Relaxed structures: Hf3GeO8

Hydrostatic pressure was applied to Hf3GeO8. The atoms and the lattice relaxed at each pressure.

Hf3GeO8 (Cmmm), unstable to distortion according to a learned potential, relaxed in LAK (VASP):
{"group": "Cmmm", "cell": {"a": 7.107, "b": 10.027, "c": 3.532}, "sites": [["Ge", "2a", 0, 0, 0], ["Hf", "2b", 0, 0.5, 0], ["Hf", "4f", 0.25, 0.25, 0.5], ["O", "4j", 0, 0.1191, 0.5], ["O", "4j", 0, 0.3733, 0.5], ["O", "8p", 0.242, 0.1226, 0]]}

Hf3GeO8 (Cmmm), at 3 GPa, relaxed in r2SCAN (VASP):
{"group": "Cmmm", "cell": {"a": 7.024, "b": 9.919, "c": 3.495}, "sites": [["Ge", "2a", 0, 0, 0], ["Hf", "2b", 0, 0.5, 0], ["Hf", "4f", 0.25, 0.25, 0.5], ["O", "4j", 0, 0.1188, 0.5], ["O", "4j", 0, 0.3733, 0.5], ["O", "8p", 0.2414, 0.1225, 0]]}

Hf3GeO8 (Cmmm), at 3 GPa, relaxed in PBEsol (VASP):
{"group": "Cmmm", "cell": {"a": 7.03, "b": 9.907, "c": 3.484}, "sites": [["Ge", "2a", 0, 0, 0], ["Hf", "2b", 0, 0.5, 0], ["Hf", "4f", 0.25, 0.25, 0.5], ["O", "4j", 0, 0.1192, 0.5], ["O", "4j", 0, 0.3731, 0.5], ["O", "8p", 0.2423, 0.1226, 0]]}

Hf3GeO8 (Cmmm), at 6 GPa, relaxed in r2SCAN (VASP):
{"group": "Cmmm", "cell": {"a": 6.996, "b": 9.884, "c": 3.484}, "sites": [["Ge", "2a", 0, 0, 0], ["Hf", "2b", 0, 0.5, 0], ["Hf", "4f", 0.25, 0.25, 0.5], ["O", "4j", 0, 0.1187, 0.5], ["O", "4j", 0, 0.3733, 0.5], ["O", "8p", 0.2412, 0.1224, 0]]}

Hf3GeO8 (Cmmm), at 6 GPa, relaxed in PBEsol (VASP):
{"group": "Cmmm", "cell": {"a": 7.001, "b": 9.871, "c": 3.472}, "sites": [["Ge", "2a", 0, 0, 0], ["Hf", "2b", 0, 0.5, 0], ["Hf", "4f", 0.25, 0.25, 0.5], ["O", "4j", 0, 0.119, 0.5], ["O", "4j", 0, 0.3731, 0.5], ["O", "8p", 0.242, 0.1225, 0]]}

Hf3GeO8 (Cmmm), at 9 GPa, relaxed in r2SCAN (VASP):
{"group": "Cmmm", "cell": {"a": 6.97, "b": 9.851, "c": 3.474}, "sites": [["Ge", "2a", 0, 0, 0], ["Hf", "2b", 0, 0.5, 0], ["Hf", "4f", 0.25, 0.25, 0.5], ["O", "4j", 0, 0.1185, 0.5], ["O", "4j", 0, 0.3734, 0.5], ["O", "8p", 0.2409, 0.1223, 0]]}

Hf3GeO8 (Cmmm), at 9 GPa, relaxed in PBEsol (VASP):
{"group": "Cmmm", "cell": {"a": 6.974, "b": 9.837, "c": 3.462}, "sites": [["Ge", "2a", 0, 0, 0], ["Hf", "2b", 0, 0.5, 0], ["Hf", "4f", 0.25, 0.25, 0.5], ["O", "4j", 0, 0.1189, 0.5], ["O", "4j", 0, 0.3732, 0.5], ["O", "8p", 0.2417, 0.1224, 0]]}

Hf3GeO8 (Cmmm), at 12 GPa, relaxed in r2SCAN (VASP):
{"group": "Cmmm", "cell": {"a": 6.945, "b": 9.82, "c": 3.463}, "sites": [["Ge", "2a", 0, 0, 0], ["Hf", "2b", 0, 0.5, 0], ["Hf", "4f", 0.25, 0.25, 0.5], ["O", "4j", 0, 0.1184, 0.5], ["O", "4j", 0, 0.3734, 0.5], ["O", "8p", 0.2406, 0.1222, 0]]}

Hf3GeO8 (Cmmm), at 12 GPa, relaxed in PBEsol (VASP):
{"group": "Cmmm", "cell": {"a": 6.948, "b": 9.804, "c": 3.451}, "sites": [["Ge", "2a", 0, 0, 0], ["Hf", "2b", 0, 0.5, 0], ["Hf", "4f", 0.25, 0.25, 0.5], ["O", "4j", 0, 0.1187, 0.5], ["O", "4j", 0, 0.3732, 0.5], ["O", "8p", 0.2414, 0.1223, 0]]}

Hf3GeO8 (Cmmm), at 12 GPa, relaxed in LAK (VASP):
{"group": "Cmmm", "cell": {"a": 6.995, "b": 9.886, "c": 3.486}, "sites": [["Ge", "2a", 0, 0, 0], ["Hf", "2b", 0, 0.5, 0], ["Hf", "4f", 0.25, 0.25, 0.5], ["O", "4j", 0, 0.1185, 0.5], ["O", "4j", 0, 0.3733, 0.5], ["O", "8p", 0.2409, 0.1223, 0]]}
